Relaxed structures from a DFT study of Zr on Si's site in Si3N4 (P63/m)

They can include metastable forms and reference structures, such as a clean host or a free molecule. Learned potentials proposed many of the starting structures, and made any amorphous part.

A periodic cell (N48Si35Zr), relaxed in r2SCAN:
84
Lattice="3.8028 -6.5866 5.8122 -7.6055 0 5.8122 -3.8028 -6.5866 -5.8122" pbc="T T T"
N -2.778 -8.76 -2.178
N -2.412 -4.59 -2.177
N -6.272 -6.442 -2.122
Si -4.026 -3.946 -2.077
N -1.172 -11.061 -1.006
Si -3.571 -9.291 -0.731
N -5.145 -8.56 -0.708
N -8.992 -6.808 -0.74
N -1.46 -6.755 -0.738
Si -6.214 -5.451 -0.7
Si -1.582 -5.031 -0.723
N -1.373 -1.954 -0.741
N -4.799 -4.453 -0.636
Zr -0.36 -10.485 0.731
N -2.689 -8.851 0.729
N -7.589 -8.78 0.714
N 0.049 -8.523 0.732
Si -6 -8.11 0.734
Si -8.97 -7.735 0.725
Si -1.392 -7.649 0.731
N -2.396 -4.577 0.741
N -3.788 -2.19 0.729
Si -2.196 -1.509 0.724
N -6.199 -6.393 0.751
Si -3.991 -3.909 0.768
Si -5.429 -11.669 2.166
N -3.85 -10.995 2.17
Si -3.578 -9.291 2.188
N -5.151 -8.555 2.178
N -8.988 -6.806 2.194
N -1.473 -6.759 2.201
Si -6.205 -5.438 2.19
Si 1.393 -5.413 2.159
Si -9.148 -5.082 2.2
Si -1.581 -5.037 2.195
N -7.569 -4.387 2.208
N -4.806 -4.422 2.193
N 0.012 -4.376 2.187
Si -7.379 -2.674 2.181
Si 0.222 -2.66 2.178
N -1.363 -1.956 2.183
Si -2.515 -12.076 2.252
N -1.171 -11.076 2.461
Si -7.823 -10.504 3.539
N -6.237 -11.214 3.625
N -7.593 -8.79 3.641
N -2.781 -8.768 3.632
N -0.017 -8.818 3.633
Si -5.996 -8.107 3.636
Si 1.575 -8.139 3.605
Si -8.98 -7.743 3.644
Si -1.384 -7.748 3.627
N -6.189 -6.384 3.64
N 1.315 -6.434 3.565
N -2.423 -4.597 3.64
Si -4.006 -3.91 3.623
N -6.575 -2.169 3.63
N -3.791 -2.211 3.617
Si -5.164 -1.165 3.627
Si -2.202 -1.551 3.652
Si 1.293 -5.487 5.01
Si -5.351 -11.675 5.063
N -3.77 -10.979 5.059
Si -3.579 -9.266 5.084
N -5.152 -8.545 5.084
N -1.408 -6.803 5.083
Si -6.208 -5.402 5.068
Si -1.618 -5.08 5.086
N -7.594 -4.371 5.088
N -4.822 -4.379 5.051
N -0.041 -4.408 5.086
Si -7.387 -2.653 5.082
N -6.098 -11.268 6.538
N -2.77 -8.772 6.537
Si -5.949 -8.019 6.53
Si -1.375 -7.75 6.535
N 1.426 -6.357 6.536
N -6.106 -6.31 6.514
N -2.454 -4.638 6.526
Si -4.016 -3.903 6.493
N -6.582 -2.155 6.537
N -4.822 -4.391 7.919
N -5.155 -8.548 7.98
N -1.4 -6.801 7.985

A periodic cell (N48Si35Zr, charge +2), relaxed in r2SCAN:
84
Lattice="3.8028 -6.5866 5.8122 -7.6055 0 5.8122 -3.8028 -6.5866 -5.8122" pbc="T T T"
N -2.802 -8.758 -2.18
N -6.282 -6.444 -2.156
N -2.402 -4.528 -2.192
N -1.157 -11.073 -0.901
Si -3.661 -9.282 -0.776
N -1.51 -6.743 -0.78
Si -1.549 -5.005 -0.8
N -5.203 -8.55 -0.717
N -9.046 -6.74 -0.7
Si -6.24 -5.466 -0.731
N -4.811 -4.469 -0.708
N -1.364 -2.003 -0.733
Zr -0.822 -9.926 0.728
N -2.837 -8.649 0.715
Si -6.051 -8.115 0.735
Si -9.002 -7.715 0.733
Si -2.222 -6.994 0.726
N -6.216 -6.393 0.735
N -2.504 -4.933 0.738
Si -4.061 -3.974 0.746
N -3.753 -2.277 0.7
Si -2.191 -1.54 0.717
N -7.639 -8.789 0.757
N -3.837 -10.989 2.139
Si -2.5 -12.094 2.209
Si -3.645 -9.288 2.218
N -5.193 -8.541 2.186
N -1.492 -6.753 2.222
N -9.048 -6.75 2.176
Si -6.249 -5.452 2.189
Si 1.363 -5.481 2.17
Si -9.181 -5.01 2.185
N -4.824 -4.463 2.204
N -7.586 -4.37 2.204
N 0.011 -4.388 2.172
Si -7.26 -2.679 2.22
Si 0.218 -2.668 2.173
N -1.391 -2.023 2.179
N -1.121 -11.114 2.334
Si -1.557 -5.016 2.279
N 0.027 -8.815 3.47
N -6.234 -11.175 3.606
Si -7.845 -10.54 3.595
Si -0.23 -10.539 3.644
N -2.693 -8.835 3.577
Si 1.64 -8.121 3.604
Si -1.344 -7.767 3.612
Si -9.005 -7.74 3.623
N -6.286 -6.39 3.637
N 1.279 -6.434 3.606
Si -2.237 -1.558 3.632
Si -5.991 -8.089 3.66
N -2.442 -4.585 3.67
Si -4.051 -3.922 3.657
N -6.484 -2.234 3.69
N -3.817 -2.216 3.65
Si -5.16 -1.136 3.663
N -7.614 -8.792 3.768
Si -5.383 -11.597 5.045
N -3.779 -10.967 5.05
N -4.911 -8.346 4.99
Si 1.29 -5.499 5.049
Si -3.465 -9.275 5.057
N -1.387 -6.831 5.079
Si -6.242 -5.474 5.098
Si -1.63 -5.102 5.111
N -4.842 -4.462 5.093
N -7.59 -4.385 5.133
N -0.046 -4.399 5.106
Si -7.36 -2.668 5.099
N -6.165 -10.991 6.522
N -6.533 -9.561 6.534
N -2.677 -8.839 6.54
Si -5.601 -8.093 6.538
Si -1.319 -7.775 6.542
N -6.251 -6.488 6.534
N 1.347 -6.421 6.533
N -2.467 -4.644 6.538
Si -4.042 -3.929 6.528
N -6.588 -2.159 6.553
N -1.394 -6.812 7.994
Si -1.625 -5.09 7.972
N -4.846 -4.449 7.954
N -4.896 -8.337 8.077

A periodic cell (N48Si35Zr, charge -2), relaxed in r2SCAN:
84
Lattice="3.8028 -6.5866 5.8122 -7.6055 0 5.8122 -3.8028 -6.5866 -5.8122" pbc="T T T"
N -2.782 -8.742 -2.181
N -6.292 -6.41 -2.212
N -2.368 -4.574 -2.152
Si -3.975 -3.939 -2.034
N -1.096 -11.069 -1.121
Si -6.227 -5.461 -0.781
Si -3.586 -9.284 -0.732
N -5.149 -8.519 -0.725
N -9.009 -6.804 -0.747
N -1.469 -6.749 -0.747
Si -1.556 -5.031 -0.715
N -1.381 -2.027 -0.734
N -4.79 -4.5 -0.623
Zr -0.541 -10.475 0.726
N -7.586 -8.77 0.695
N -2.701 -8.814 0.725
N 0.029 -8.476 0.733
Si -6 -8.085 0.718
Si -8.974 -7.726 0.72
Si -1.395 -7.63 0.735
N -6.23 -6.377 0.728
N -3.839 -2.289 0.746
Si -2.243 -1.64 0.726
N -2.386 -4.595 0.754
Si -4.011 -3.987 0.782
Si -2.409 -11.962 1.995
Si -5.39 -11.673 2.158
N -3.847 -10.975 2.168
Si -3.583 -9.29 2.178
N -5.146 -8.515 2.171
N -8.994 -6.795 2.188
N -1.488 -6.757 2.22
Si -6.238 -5.44 2.184
Si 1.433 -5.419 2.233
Si -9.19 -5.063 2.176
Si -1.557 -5.038 2.21
N -4.809 -4.47 2.214
N -7.591 -4.384 2.207
N 0.036 -4.388 2.188
Si -7.4 -2.67 2.186
Si 0.227 -2.675 2.183
N -1.376 -2.03 2.185
N -1.073 -11.123 2.564
Si -7.769 -10.488 3.492
N -6.197 -11.195 3.597
N -7.58 -8.766 3.602
N -2.786 -8.769 3.633
Si -5.993 -8.09 3.637
Si 1.577 -8.084 3.64
Si -1.382 -7.752 3.641
Si -8.978 -7.737 3.637
N 1.345 -6.397 3.648
N -2.423 -4.606 3.641
Si -3.998 -3.913 3.62
N -6.574 -2.179 3.634
N -3.793 -2.212 3.609
Si -2.21 -1.496 3.62
Si -5.163 -1.16 3.62
N -0.006 -8.8 3.679
N -6.2 -6.374 3.651
N -4.808 -4.379 5.045
Si -5.38 -11.658 5.077
N -3.784 -10.978 5.063
Si -3.589 -9.273 5.084
N -5.156 -8.531 5.088
N -1.441 -6.813 5.095
Si -6.185 -5.409 5.097
Si -1.595 -5.085 5.083
N -7.567 -4.384 5.114
N -0.051 -4.385 5.063
Si -7.384 -2.667 5.086
Si 1.394 -5.365 5.255
N -6.15 -11.27 6.531
N -2.787 -8.781 6.541
Si -5.974 -8.021 6.547
Si -1.371 -7.774 6.537
N 1.282 -6.571 6.528
N -6.065 -6.303 6.548
N -2.437 -4.631 6.52
Si -3.995 -3.898 6.477
N -6.58 -2.155 6.539
N -4.803 -4.365 7.888
N -5.165 -8.534 7.998
N -1.434 -6.814 7.975

A periodic cell (N48Si35Zr, charge -4), relaxed in r2SCAN:
84
Lattice="3.8028 -6.5866 5.8122 -7.6055 0 5.8122 -3.8028 -6.5866 -5.8122" pbc="T T T"
N -2.774 -8.691 -2.182
N -6.221 -6.389 -2.145
Si -4.001 -3.911 -2.089
N -2.422 -4.602 -2.001
N -1.19 -10.933 -0.994
N -8.833 -6.699 -0.813
Si -3.57 -9.225 -0.724
N -5.166 -8.52 -0.707
N -1.366 -6.805 -0.671
Si -6.229 -5.393 -0.706
N -1.338 -1.938 -0.722
Si -1.563 -5.093 -0.648
N -4.805 -4.387 -0.621
Zr 0.047 -11.181 0.741
N -7.656 -8.682 0.709
N -2.771 -8.738 0.732
Si -6.084 -8.067 0.735
Si -1.281 -7.812 0.746
Si -9.372 -7.389 0.744
N -6.168 -6.331 0.747
N -3.74 -2.164 0.736
Si -2.144 -1.442 0.733
N 0.08 -8.759 0.769
N -10.829 -6.424 0.772
N -2.395 -4.616 0.8
Si -3.971 -3.893 0.776
N -3.849 -10.947 2.149
Si -3.585 -9.236 2.174
N -5.166 -8.511 2.172
N -1.384 -6.797 2.189
Si -6.245 -5.399 2.197
Si -1.56 -5.085 2.215
Si -9.258 -4.958 2.218
N -4.811 -4.383 2.197
N 0.015 -4.387 2.224
N -7.568 -4.319 2.246
Si 0.245 -2.664 2.181
Si -7.35 -2.629 2.201
N -1.35 -1.951 2.19
Si -2.464 -11.969 2.252
N -8.8 -6.695 2.295
N -1.189 -10.922 2.469
N -6.249 -11.196 3.483
Si -7.811 -10.474 3.569
N -7.563 -8.766 3.641
N -2.787 -8.694 3.63
Si -5.99 -8.084 3.64
Si 1.608 -8.101 3.631
Si -8.919 -7.7 3.644
Si -1.346 -7.739 3.629
N -6.139 -6.354 3.647
N 1.352 -6.396 3.599
N -2.436 -4.629 3.63
Si -4.005 -3.892 3.626
N -3.766 -2.196 3.593
Si -2.19 -1.503 3.648
N 0.026 -8.775 3.697
N -6.54 -2.127 3.657
Si -5.115 -1.103 3.65
N -3.766 -10.913 5.03
Si 1.337 -5.388 5.019
Si -5.454 -11.543 5.06
Si -3.566 -9.223 5.086
N -5.123 -8.487 5.092
N -1.382 -6.776 5.082
Si -6.19 -5.409 5.092
Si -1.614 -5.05 5.08
N -7.587 -4.392 5.108
N -4.815 -4.366 5.055
N -0.048 -4.355 5.074
Si -7.358 -2.672 5.105
N -2.743 -8.726 6.543
Si -6.015 -8.098 6.549
Si -1.33 -7.729 6.532
N -6.133 -6.342 6.533
N 1.393 -6.296 6.541
N -2.471 -4.596 6.48
Si -4.046 -3.774 6.501
N -6.506 -2.337 6.548
Si -1.62 -5.055 7.915
N -4.815 -4.372 7.916
N -5.111 -8.482 8.006
N -1.368 -6.78 7.961
Si -6.184 -5.405 7.98

A periodic cell (N48Si35Zr, charge -3, atomic moments summing to 0.5 μB), relaxed in r2SCAN:
84
Lattice="3.8028 -6.5866 5.8122 -7.6055 0 5.8122 -3.8028 -6.5866 -5.8122" pbc="T T T"
N -2.757 -8.702 -2.176
N -6.23 -6.388 -2.151
N -2.452 -4.649 -2.079
Si -4.022 -3.906 -2.081
N -1.122 -11.034 -0.979
N -8.936 -6.697 -0.8
Si -3.579 -9.223 -0.726
N -5.176 -8.53 -0.716
N -1.358 -6.801 -0.664
Si -6.225 -5.397 -0.716
Si -1.575 -5.086 -0.687
N -1.344 -1.919 -0.727
N -4.813 -4.388 -0.627
Zr 0.028 -11.006 0.747
N -7.668 -8.677 0.699
N -2.768 -8.743 0.727
Si -6.076 -8.071 0.729
N -6.169 -6.341 0.726
N -3.76 -2.169 0.736
Si -2.17 -1.462 0.733
N 0.072 -8.743 0.777
Si -1.299 -7.785 0.759
Si -9.226 -7.418 0.8
N -2.407 -4.607 0.766
Si -3.993 -3.896 0.778
N -10.514 -6.162 1.184
N -3.848 -10.953 2.128
Si -2.467 -11.973 2.245
Si -3.588 -9.242 2.169
N -5.173 -8.521 2.166
N -1.39 -6.781 2.193
Si -6.283 -5.425 2.188
Si 1.403 -5.398 2.157
Si -9.291 -5.177 2.201
Si -1.568 -5.063 2.194
N -7.645 -4.367 2.181
N -4.846 -4.385 2.193
N 0.01 -4.362 2.198
Si -7.387 -2.67 2.185
Si 0.239 -2.637 2.181
N -1.36 -1.943 2.19
N -8.575 -6.787 2.361
N -1.204 -10.9 2.456
N -6.234 -11.205 3.471
Si -7.794 -10.507 3.553
N -2.791 -8.694 3.623
Si -5.979 -8.087 3.642
Si 1.597 -8.097 3.622
Si -1.355 -7.731 3.631
N 1.333 -6.393 3.585
N -2.444 -4.612 3.615
Si -4.026 -3.887 3.618
N -6.56 -2.151 3.633
N -3.79 -2.186 3.598
Si -2.209 -1.505 3.644
Si -5.151 -1.106 3.643
N -7.535 -8.819 3.696
N 0.017 -8.776 3.698
Si -8.876 -7.753 3.694
N -6.117 -6.356 3.653
Si -5.439 -11.512 5.039
N -3.763 -10.92 5.008
Si 1.332 -5.412 5.018
Si -3.565 -9.225 5.08
N -5.118 -8.485 5.095
N -1.391 -6.772 5.085
Si -6.196 -5.403 5.085
Si -1.616 -5.042 5.063
N -7.596 -4.377 5.093
N -0.035 -4.358 5.063
N -4.831 -4.35 5.057
Si -7.365 -2.655 5.093
N -2.756 -8.747 6.542
Si -6.006 -8.084 6.544
Si -1.355 -7.736 6.532
N -6.145 -6.336 6.527
N 1.437 -6.307 6.541
N -2.471 -4.583 6.47
Si -4.046 -3.781 6.493
N -6.558 -2.208 6.542
Si -1.615 -5.059 7.897
N -4.827 -4.361 7.913
N -5.128 -8.486 8.001
N -1.381 -6.781 7.955

A periodic cell (N48Si35Zr, charge -1, atomic moments summing to 0.6 μB), relaxed in r2SCAN:
84
Lattice="3.8028 -6.5866 5.8122 -7.6055 0 5.8122 -3.8028 -6.5866 -5.8122" pbc="T T T"
N -2.779 -8.752 -2.179
N -2.392 -4.58 -2.166
N -6.286 -6.437 -2.148
Si -4.002 -3.944 -2.046
N -1.152 -11.065 -1.094
Si -3.569 -9.296 -0.73
N -5.141 -8.549 -0.713
N -9 -6.807 -0.745
N -1.471 -6.749 -0.744
Si -6.221 -5.453 -0.723
Si -1.572 -5.029 -0.722
N -1.374 -1.982 -0.74
N -4.795 -4.469 -0.615
Zr -0.515 -10.47 0.73
N -7.586 -8.775 0.702
N -2.685 -8.84 0.728
N 0.037 -8.487 0.736
Si -5.996 -8.102 0.729
Si -8.971 -7.729 0.723
Si -1.39 -7.633 0.733
N -6.209 -6.389 0.745
N -2.388 -4.578 0.748
N -3.801 -2.217 0.738
Si -2.204 -1.548 0.725
Si -3.995 -3.931 0.78
Si -2.467 -12.043 2.192
Si -5.41 -11.671 2.163
N -3.842 -10.995 2.162
Si -3.573 -9.298 2.184
N -5.145 -8.544 2.174
N -8.992 -6.801 2.191
N -1.489 -6.755 2.213
Si -6.222 -5.437 2.188
Si 1.414 -5.416 2.18
Si -9.182 -5.07 2.175
Si -1.57 -5.035 2.202
N -7.584 -4.389 2.205
N -4.809 -4.436 2.203
N 0.025 -4.382 2.189
Si -7.389 -2.678 2.182
Si 0.228 -2.666 2.18
N -1.366 -1.985 2.185
N -1.146 -11.092 2.545
Si -7.795 -10.498 3.508
N -6.215 -11.205 3.61
N -7.586 -8.779 3.62
N -2.784 -8.769 3.634
Si -5.992 -8.102 3.637
Si 1.574 -8.126 3.614
Si -1.385 -7.751 3.634
Si -8.978 -7.738 3.639
N -6.19 -6.38 3.643
N 1.318 -6.427 3.589
N -2.42 -4.595 3.642
Si -4.002 -3.912 3.622
N -6.572 -2.176 3.629
N -3.791 -2.213 3.614
Si -2.204 -1.537 3.644
Si -5.163 -1.164 3.624
N -0.014 -8.811 3.659
N -4.815 -4.379 5.046
Si -5.378 -11.665 5.082
N -3.78 -10.981 5.062
Si -3.585 -9.272 5.084
N -5.152 -8.539 5.086
N -1.419 -6.806 5.09
Si 1.34 -5.451 5.065
Si -6.196 -5.406 5.079
Si -1.606 -5.082 5.085
N -7.581 -4.378 5.099
N -0.039 -4.407 5.081
Si -7.383 -2.66 5.082
N -6.146 -11.271 6.533
N -2.776 -8.779 6.539
Si -5.966 -8.027 6.535
Si -1.377 -7.761 6.536
N 1.414 -6.42 6.533
N -6.082 -6.308 6.524
N -2.443 -4.634 6.523
Si -4.004 -3.9 6.481
N -6.58 -2.156 6.536
N -4.811 -4.38 7.895
N -5.156 -8.542 7.986
N -1.411 -6.807 7.979

A periodic cell (N48Si35Zr, charge +1, atomic moments summing to 0.5 μB), relaxed in r2SCAN:
84
Lattice="3.8028 -6.5866 5.8122 -7.6055 0 5.8122 -3.8028 -6.5866 -5.8122" pbc="T T T"
N -2.798 -8.782 -2.167
N -2.385 -4.502 -2.178
Si -1.426 -7.716 -2.14
N -6.273 -6.45 -2.136
N -1.154 -11.084 -0.907
Si -3.65 -9.337 -0.764
N -5.186 -8.572 -0.71
N -9.049 -6.741 -0.694
N -1.575 -6.729 -0.731
Si -6.22 -5.46 -0.719
Si -1.561 -4.993 -0.748
N -4.798 -4.453 -0.693
N -1.353 -1.982 -0.735
Zr -0.815 -9.955 0.739
N -2.79 -8.838 0.717
Si -6.033 -8.115 0.735
Si -2.491 -7.059 0.726
N -6.228 -6.396 0.739
N -2.414 -4.635 0.741
Si -4.017 -3.928 0.745
N -3.77 -2.223 0.695
Si -2.188 -1.538 0.719
N -7.629 -8.783 0.759
Si -8.998 -7.712 0.75
Si -2.492 -12.111 2.222
N -3.847 -11.035 2.163
Si -3.641 -9.342 2.207
N -5.187 -8.569 2.183
N -9.06 -6.746 2.196
N -1.553 -6.745 2.17
Si 1.366 -5.478 2.167
Si -6.226 -5.444 2.182
Si -9.173 -5.002 2.205
Si -1.57 -5.01 2.228
N -7.573 -4.372 2.203
N -4.812 -4.44 2.189
N 0.02 -4.395 2.181
Si -7.256 -2.68 2.219
Si 0.224 -2.677 2.18
N -1.373 -1.996 2.184
N -1.11 -11.137 2.353
N 0.017 -8.806 3.455
N -6.237 -11.17 3.614
Si -7.85 -10.526 3.597
N -2.696 -8.858 3.562
Si 1.638 -8.127 3.6
Si -1.371 -7.751 3.56
N -6.259 -6.388 3.625
N 1.285 -6.441 3.598
Si -4.037 -3.919 3.645
Si -2.219 -1.563 3.642
Si -0.221 -10.534 3.655
Si -5.989 -8.092 3.652
N -2.433 -4.571 3.652
N -6.48 -2.235 3.691
N -3.806 -2.21 3.651
Si -5.157 -1.138 3.666
N -7.622 -8.775 3.773
Si -3.463 -9.278 5.047
N -4.909 -8.351 4.983
Si 1.294 -5.512 5.044
Si -5.378 -11.596 5.053
N -3.771 -10.971 5.053
N -1.422 -6.836 5.052
Si -6.232 -5.471 5.088
Si -1.644 -5.112 5.088
N -4.83 -4.456 5.086
N -7.576 -4.393 5.117
N -0.057 -4.443 5.091
Si -7.358 -2.675 5.101
N -6.153 -10.984 6.532
N -6.529 -9.552 6.527
N -2.688 -8.832 6.533
Si -5.599 -8.092 6.533
Si -1.339 -7.759 6.525
N -6.229 -6.48 6.528
N 1.358 -6.416 6.535
N -2.467 -4.651 6.531
Si -4.037 -3.924 6.524
N -6.579 -2.167 6.556
N -1.42 -6.818 7.994
Si -1.638 -5.1 7.976
N -4.838 -4.446 7.952
N -4.894 -8.343 8.074

A periodic cell (N96Si71Zr), relaxed in r2SCAN:
168
Lattice="0 13.1731 0 11.4083 6.5866 0 -3.8028 6.5866 -11.6244" pbc="T T T"
N -2.319 8.494 -10.899
N 1.02 10.99 -10.899
N 3.808 10.995 -10.895
Si 5.401 11.676 -10.898
Si -2.156 11.754 -10.903
Si 2.414 12.015 -10.901
N 5.227 13.416 -10.899
N -2.309 13.468 -10.906
N 1.331 15.125 -10.905
Si -0.229 15.87 -10.909
Zr 7.24 15.87 -10.895
N 4.904 17.496 -10.896
N -2.789 17.613 -10.899
N 0.006 17.578 -10.901
N 7.647 17.826 -10.895
Si 1.597 18.25 -10.893
Si -1.374 18.62 -10.898
Si 6.204 18.696 -10.893
N 1.408 19.972 -10.887
N 5.189 21.765 -10.89
Si 3.599 22.449 -10.886
N -1.362 11.227 -9.453
Si 2.164 14.681 -9.454
N 3.743 15.358 -9.45
N -1.389 6.371 -9.427
Si -1.561 8.092 -9.425
N 0.019 8.788 -9.415
N 2.795 8.757 -9.442
Si 0.211 10.502 -9.442
N 6.227 11.226 -9.436
N 2.382 12.961 -9.448
Si 5.084 14.282 -9.369
Si -2.414 14.369 -9.447
N -1.029 15.398 -9.447
Si 4.017 17.062 -9.436
N 2.446 17.8 -9.45
N 6.135 19.592 -9.422
Si 1.391 20.918 -9.435
Si 6.009 21.315 -9.43
N 7.603 21.981 -9.441
Si 7.815 23.698 -9.443
N 6.428 15.288 -9.164
Si -1.375 5.429 -7.979
N -2.429 8.556 -7.976
Si 3.584 9.252 -7.984
N 1.015 10.999 -7.99
N 3.785 10.959 -7.991
Si 5.374 11.624 -7.971
Si -2.223 11.654 -8.008
Si 2.417 12.013 -7.991
N -2.407 13.382 -8.017
N 1.359 15.136 -7.996
Si -0.21 15.864 -8.005
N 0.013 17.573 -7.986
N 4.811 17.582 -7.986
N 7.59 17.551 -7.987
Si 1.605 18.245 -7.991
Si 6.208 18.607 -7.989
N 1.419 19.966 -7.987
N 5.18 21.755 -7.975
N 8.622 24.18 -7.984
N 5.115 13.324 -7.933
Si 7.376 15.826 -7.882
N -1.386 11.2 -6.555
Si 2.213 14.688 -6.552
N -1.027 15.348 -6.574
Si 8.981 20.911 -6.561
N -1.406 6.381 -6.528
Si 1.376 7.739 -6.534
Si -1.593 8.105 -6.524
N -0.002 8.781 -6.529
N 2.78 8.752 -6.534
Si 0.202 10.498 -6.543
Si 7.815 10.499 -6.533
N 6.226 11.193 -6.524
N 2.382 12.964 -6.543
Si 5.173 14.31 -6.505
N 3.804 15.364 -6.545
Si 4.009 17.08 -6.534
N 2.428 17.788 -6.535
N 6.188 19.552 -6.536
Si 6.014 21.28 -6.532
N 7.604 21.956 -6.539
N 6.586 15.317 -6.443
N -0.003 4.386 -5.091
Si 1.588 5.064 -5.084
Si -1.383 5.43 -5.079
N 1.405 6.789 -5.082
N 5.174 8.555 -5.083
Si 3.589 9.257 -5.088
N 1.011 10.998 -5.092
N 3.795 10.972 -5.09
N 8.621 10.999 -5.081
Si 5.387 11.644 -5.072
Si 2.415 12.016 -5.092
N 5.197 13.364 -5.055
N 1.38 15.146 -5.107
N 8.987 15.144 -5.066
Si -0.207 15.842 -5.139
N 4.814 17.581 -5.084
N 7.598 17.556 -5.073
Si 9.189 18.233 -5.1
Si 6.216 18.599 -5.085
N 8.999 19.954 -5.119
Si 7.399 15.837 -5.028
N -1.022 15.323 -3.725
Si 8.975 20.901 -3.668
N 2.42 4.617 -3.628
N 6.184 6.377 -3.636
Si 1.379 7.74 -3.632
Si 6.009 8.101 -3.634
N 0.003 8.782 -3.628
N 2.777 8.764 -3.639
N 7.601 8.778 -3.637
Si 0.208 10.499 -3.639
Si 7.812 10.495 -3.632
N 6.229 11.197 -3.624
N 2.392 12.968 -3.644
N 9.995 12.966 -3.625
Si 5.177 14.322 -3.613
Si 2.209 14.692 -3.65
Si 9.823 14.693 -3.622
N 6.584 15.332 -3.595
N 3.8 15.366 -3.638
Si 4.006 17.084 -3.632
N 10.028 17.781 -3.648
Si -0.229 2.656 -2.287
N -0.012 4.38 -2.18
Si 1.584 5.07 -2.175
Si 6.218 5.426 -2.186
N 1.4 6.799 -2.173
N 5.158 8.547 -2.19
Si 3.589 9.277 -2.197
N 1.016 11.007 -2.188
N 3.814 10.985 -2.193
N 8.614 10.997 -2.18
Si 5.406 11.657 -2.169
Si 2.427 12.016 -2.193
Si 10.013 12.02 -2.173
N 5.219 13.377 -2.162
N 1.373 15.143 -2.196
N 8.985 15.169 -2.179
Si 7.389 15.837 -2.156
N 7.586 17.545 -2.173
N 4.816 17.584 -2.185
Si 9.175 18.21 -2.201
N 8.916 19.911 -2.243
N 10.231 8.702 -1.006
Si 8.887 7.695 -0.806
N 3.822 15.374 -0.752
Si 4.014 3.915 -0.732
N 2.441 4.641 -0.728
N 6.184 6.375 -0.73
Si 1.389 7.783 -0.74
Si 5.966 8.095 -0.73
N -0.002 8.807 -0.728
N 2.775 8.812 -0.749
N 7.546 8.771 -0.729
Si 0.208 10.525 -0.73
Si 7.819 10.475 -0.731
N 6.248 11.213 -0.711
N 2.413 12.957 -0.745
N 9.939 13.005 -0.74
Si 5.194 14.33 -0.716
Si 2.242 14.678 -0.748
Si 9.813 14.729 -0.727
N 6.598 15.342 -0.703
N 10.028 17.813 -0.736
